Rb2NiBi2 (Cmcm)

Rb2NiBi2 was derived from Cs2PdBi2 (Cmcm) by replacing Pd by Ni, then replacing Cs by Rb.

Method
The geometry is from r2SCAN (VASP, 450 eV cutoff) under symmetry constraints. Values from PBEsol (VASP) and the machine-learned potential PET-OMat-S+D3(BJ) follow a separate relaxation.

Computing times, on virtual CPUs of a shared AMD EPYC server
Method | k-points | One run
r2SCAN (VASP) | 4×4×4 | not given
r2SCAN (GPAW) | 4×4×4 | 23 min on 8 CPUs
PBEsol (VASP) | 4×4×4 | not given
mBEEF (VASP) | 4×4×4 | not given
HSE06 (VASP) | 2×2×2 | not given
PET-OMat-S+D3(BJ) | n/a | under 1 s on 1 CPU
One run is the wall time to compute the 10-atom cell from scratch, at fixed geometry with those k-points, plus any analysis of its bands, orbitals and charges, which differs between methods.

The spins were started parallel, and another order may lie lower.

Properties
Method | Formation energy (eV/atom) | Spin moment per atom (μB) | Volume per atom (Å³) | Bulk modulus (GPa)
r2SCAN | −0.301 | 0.01 | 36.10 | n/a
PBEsol | −0.206 | 0.01 | 34.66 | n/a
PET-OMat-S+D3(BJ) | −0.149 | n/a | 33.70 | 15

It has no band gap in r2SCAN. The hybrid SCAN0 in the program VASP has no result, as it failed a test of convergence.

Stability
At 0 K, PET-OMat-S+D3(BJ) finds no imaginary vibration in a supercell of 80 atoms.

Structure
The crystal is orthorhombic (Cmcm). Its primitive cell in POSCAR format:
Rb2NiBi2
1.0
3.8056 -7.3343 0
3.8056 7.3343 0
0 0 6.4667
Ni Rb Bi
2 4 4
Direct
0 0 0
0 0 0.5
0.8033 0.1967 0.25
0.1967 0.8033 0.75
0.3893 0.6107 0.25
0.6107 0.3893 0.75
0.2923 0.1006 0.25
0.7077 0.8994 0.75
0.1006 0.2923 0.75
0.8994 0.7077 0.25